Relaxed structures: MoGeSi

In MoGeSi, every Mo atom was replaced by V, Ta or W. Each began in the structure of MoGeSi, and the atoms and the lattice relaxed within its symmetry.

WGeSi (Fdd2), relaxed in PBEsol (VASP):
{"group": "Fdd2", "cell": {"a": 4.664, "b": 9.03, "c": 8.068}, "sites": [["Ge", "8a", 0, 0, 0.0869], ["Si", "8a", 0, 0, 0.4154], ["W", "8a", 0, 0, 0.7477]]}

VGeSi (Fdd2), held on the lattice of MoGeSi, relaxed in r2SCAN (VASP):
{"group": "Fdd2", "cell": {"a": 4.692, "b": 8.773, "c": 8.294}, "sites": [["Ge", "8a", 0, 0, 0.09], ["Si", "8a", 0, 0, 0.4109], ["V", "8a", 0, 0, 0.7491]]}

VGeSi (Fdd2), held on the lattice of MoGeSi, relaxed in PBEsol (VASP):
{"group": "Fdd2", "cell": {"a": 4.678, "b": 8.825, "c": 8.176}, "sites": [["Ge", "8a", 0, 0, 0.088], ["Si", "8a", 0, 0, 0.4131], ["V", "8a", 0, 0, 0.7489]]}
